HfRuIrTl (F-43m)

This crystal was modelled from HfRuIrAl (F-43m) by replacing Al by Tl.

How was it computed?
We optimised the atoms and lattice with plane-wave r2SCAN in VASP, keeping the symmetry. We then ran the hybrid HSE06 (VASP) and RPA@r2SCAN (VASP) on the result. For comparison we relaxed it with PBEsol (Quantum ESPRESSO).

Computing times, on virtual CPUs of a shared Intel Xeon server
Method | k-points | One run
r2SCAN (VASP) | 10×10×10 | not given
r2SCAN (GPAW) | 10×10×10 | 2.4 min on 2 CPUs
PBEsol (Quantum ESPRESSO) | 10×10×10 | not given
mBEEF (VASP) | 10×10×10 | not given
r2SCAN+rVV10 (VASP) | 10×10×10 | not given
HSE06 (VASP) | 10×10×10 | not given
HSE03 (VASP) | 6×6×6 | not given
RPA@r2SCAN (VASP) | n/a | not given
PBEsol+DMFT (w2dynamics) | 16×16×16 | not given
One run is the wall time to compute the 4-atom cell from scratch, at fixed geometry with those k-points, plus any analysis of its bands, orbitals and charges, which differs between methods. HSE06 (VASP) takes its exact exchange from every second k-point along each axis. The RPA's time for a cell covers about twenty starts of its program, on the primitive cell and several k-meshes, which count as one run. DMFT's k-points and times are for primitive cells, which can have fewer atoms, and one run covers its bands and all the iterations of its loop.

The RPA's numerical error is about 5 meV per atom in a crystal with a clear gap and 15 in one without, or at times three times that, so it doesn't resolve smaller differences. The Fermi velocity is from interpolated bands, which at times puts it 10 to 20% too low. HSE06 tends to make a metal's bands too wide and its moments too large, so a GGA is often nearer to measurement. The density of states is a broadened average over interpolated bands, and can be 20% or more from the value at the Fermi level itself.

Where are the atoms?
The crystal is cubic (F-43m). Its primitive cell in POSCAR format:
HfRuIrTl
1.0
0 3.2424 3.2424
3.2424 0 3.2424
3.2424 3.2424 0
Tl Ru Hf Ir
1 1 1 1
Direct
0.5 0.5 0.5
0.75 0.75 0.75
0 0 0
0.25 0.25 0.25

What does the calculation predict?
Method | Formation energy (eV/atom) | Volume per atom (Å³) | Density of states at E_F (states/eV per atom) | Mean Fermi velocity (10⁵ m/s)
r2SCAN | −0.365 | 17.04 | 0.15 | 4.0
HSE06 | n/a | n/a | 0.08 | n/a
PBEsol | −0.288 | 16.75 | 0.16 | 4.0
RPA@r2SCAN | −0.358 | n/a | n/a | n/a

It has no band gap in r2SCAN, and the states at the Fermi level are mainly Ru d and Ir d. It has none in HSE06 either. Dynamical mean-field theory (PBEsol+DMFT in w2dynamics; U = 4.7 eV and J = 0.62 eV on Ru d) describes the paramagnet at 600 K. Such results depend on U and J. The paramagnet is a Fermi liquid. It has a mass enhancement of 1.1 and no large unscreened d moment.

What is known of its stability?
At 0 K, the machine-learned potential PET-OMAD-S finds no imaginary vibration in a supercell of 32 atoms.